Relaxed structures: Hf3Ti5N8

Biaxial strain was applied to Hf3Ti5N8 in the (001) plane. Positive strain is tensile. Indices refer to the conventional cell of the ordered crystal (P2/m). On the cubic axes of the simpler crystal in which Ti and Hf aren't told apart, (001) is of the type {111}. The atoms and the rest of the lattice relaxed, so that the only stress is the imposed one.

Hf3Ti5N8 (P2/m), relaxed in PBEsol (VASP):
{"group": "P2/m", "cell": {"a": 5.311, "b": 3.066, "c": 10.099, "beta": 99.94}, "sites": [["Hf", "1b", 0, 0.5, 0], ["Hf", "1c", 0, 0, 0.5], ["Hf", "1d", 0.5, 0, 0], ["N", "2m", 0.1228, 0, 0.8678], ["N", "2m", 0.3796, 0, 0.6243], ["N", "2n", 0.1291, 0.5, 0.3727], ["N", "2n", 0.3762, 0.5, 0.1312], ["Ti", "1h", 0.5, 0.5, 0.5], ["Ti", "2m", 0.2573, 0, 0.2551], ["Ti", "2n", 0.2557, 0.5, 0.748]]}

Hf3Ti5N8 (P2/m), +1% biaxial strain in the (001) plane, relaxed in r2SCAN (VASP):
{"group": "P2/m", "cell": {"a": 5.405, "b": 3.119, "c": 10.097, "beta": 100.1}, "sites": [["Hf", "1b", 0, 0.5, 0], ["Hf", "1c", 0, 0, 0.5], ["Hf", "1d", 0.5, 0, 0], ["N", "2m", 0.1234, 0, 0.87], ["N", "2m", 0.3777, 0, 0.6238], ["N", "2n", 0.1279, 0.5, 0.3738], ["N", "2n", 0.3749, 0.5, 0.1291], ["Ti", "1h", 0.5, 0.5, 0.5], ["Ti", "2m", 0.2591, 0, 0.2557], ["Ti", "2n", 0.2576, 0.5, 0.7485]]}

Hf3Ti5N8 (P2/m), +1% biaxial strain in the (001) plane, relaxed in PBEsol (VASP):
{"group": "P2/m", "cell": {"a": 5.364, "b": 3.097, "c": 10.027, "beta": 100.12}, "sites": [["Hf", "1b", 0, 0.5, 0], ["Hf", "1c", 0, 0, 0.5], ["Hf", "1d", 0.5, 0, 0], ["N", "2m", 0.123, 0, 0.8684], ["N", "2m", 0.3792, 0, 0.6241], ["N", "2n", 0.1291, 0.5, 0.373], ["N", "2n", 0.3758, 0.5, 0.1306], ["Ti", "1h", 0.5, 0.5, 0.5], ["Ti", "2m", 0.2582, 0, 0.2554], ["Ti", "2n", 0.2567, 0.5, 0.7482]]}

Hf3Ti5N8 (P2/m), +2% biaxial strain in the (001) plane, relaxed in r2SCAN (VASP):
{"group": "P2/m", "cell": {"a": 5.458, "b": 3.15, "c": 10.032, "beta": 100.23}, "sites": [["Hf", "1b", 0, 0.5, 0], ["Hf", "1c", 0, 0, 0.5], ["Hf", "1d", 0.5, 0, 0], ["N", "2m", 0.1236, 0, 0.8705], ["N", "2m", 0.3773, 0, 0.6237], ["N", "2n", 0.1277, 0.5, 0.374], ["N", "2n", 0.3745, 0.5, 0.1287], ["Ti", "1h", 0.5, 0.5, 0.5], ["Ti", "2m", 0.2603, 0, 0.2562], ["Ti", "2n", 0.2588, 0.5, 0.7486]]}

Hf3Ti5N8 (P2/m), +2% biaxial strain in the (001) plane, relaxed in PBEsol (VASP):
{"group": "P2/m", "cell": {"a": 5.417, "b": 3.127, "c": 9.958, "beta": 100.26}, "sites": [["Hf", "1b", 0, 0.5, 0], ["Hf", "1c", 0, 0, 0.5], ["Hf", "1d", 0.5, 0, 0], ["N", "2m", 0.1232, 0, 0.8688], ["N", "2m", 0.3788, 0, 0.624], ["N", "2n", 0.1289, 0.5, 0.3732], ["N", "2n", 0.3754, 0.5, 0.1301], ["Ti", "1h", 0.5, 0.5, 0.5], ["Ti", "2m", 0.2593, 0, 0.2558], ["Ti", "2n", 0.2579, 0.5, 0.7483]]}

Hf3Ti5N8 (P2/m), +3% biaxial strain in the (001) plane, relaxed in r2SCAN (VASP):
{"group": "P2/m", "cell": {"a": 5.512, "b": 3.18, "c": 9.972, "beta": 100.36}, "sites": [["Hf", "1b", 0, 0.5, 0], ["Hf", "1c", 0, 0, 0.5], ["Hf", "1d", 0.5, 0, 0], ["N", "2m", 0.1238, 0, 0.871], ["N", "2m", 0.3768, 0, 0.6237], ["N", "2n", 0.1275, 0.5, 0.3741], ["N", "2n", 0.3742, 0.5, 0.1283], ["Ti", "1h", 0.5, 0.5, 0.5], ["Ti", "2m", 0.2615, 0, 0.2568], ["Ti", "2n", 0.2599, 0.5, 0.7488]]}

Hf3Ti5N8 (P2/m), +3% biaxial strain in the (001) plane, relaxed in PBEsol (VASP):
{"group": "P2/m", "cell": {"a": 5.471, "b": 3.158, "c": 9.893, "beta": 100.4}, "sites": [["Hf", "1b", 0, 0.5, 0], ["Hf", "1c", 0, 0, 0.5], ["Hf", "1d", 0.5, 0, 0], ["N", "2m", 0.1233, 0, 0.8692], ["N", "2m", 0.3784, 0, 0.6239], ["N", "2n", 0.1288, 0.5, 0.3734], ["N", "2n", 0.3751, 0.5, 0.1297], ["Ti", "1h", 0.5, 0.5, 0.5], ["Ti", "2m", 0.2606, 0, 0.2564], ["Ti", "2n", 0.2592, 0.5, 0.7485]]}

Hf3Ti5N8 (P2/m), +3% biaxial strain in the (001) plane, other dimensions held, relaxed in r2SCAN (VASP):
{"group": "P2/m", "cell": {"a": 5.512, "b": 3.18, "c": 10.173, "beta": 100.23}, "sites": [["Hf", "1b", 0, 0.5, 0], ["Hf", "1c", 0, 0, 0.5], ["Hf", "1d", 0.5, 0, 0], ["N", "2m", 0.1242, 0, 0.8718], ["N", "2m", 0.3765, 0, 0.6237], ["N", "2n", 0.1274, 0.5, 0.3746], ["N", "2n", 0.3743, 0.5, 0.1278], ["Ti", "1h", 0.5, 0.5, 0.5], ["Ti", "2m", 0.2614, 0, 0.2566], ["Ti", "2n", 0.2598, 0.5, 0.7489]]}

Hf3Ti5N8 (P2/m), +3% biaxial strain in the (001) plane, other dimensions held, relaxed in PBEsol (VASP):
{"group": "P2/m", "cell": {"a": 5.471, "b": 3.158, "c": 10.108, "beta": 100.23}, "sites": [["Hf", "1b", 0, 0.5, 0], ["Hf", "1c", 0, 0, 0.5], ["Hf", "1d", 0.5, 0, 0], ["N", "2m", 0.1237, 0, 0.87], ["N", "2m", 0.3781, 0, 0.6239], ["N", "2n", 0.1286, 0.5, 0.3738], ["N", "2n", 0.3752, 0.5, 0.1293], ["Ti", "1h", 0.5, 0.5, 0.5], ["Ti", "2m", 0.2604, 0, 0.2563], ["Ti", "2n", 0.2588, 0.5, 0.7487]]}
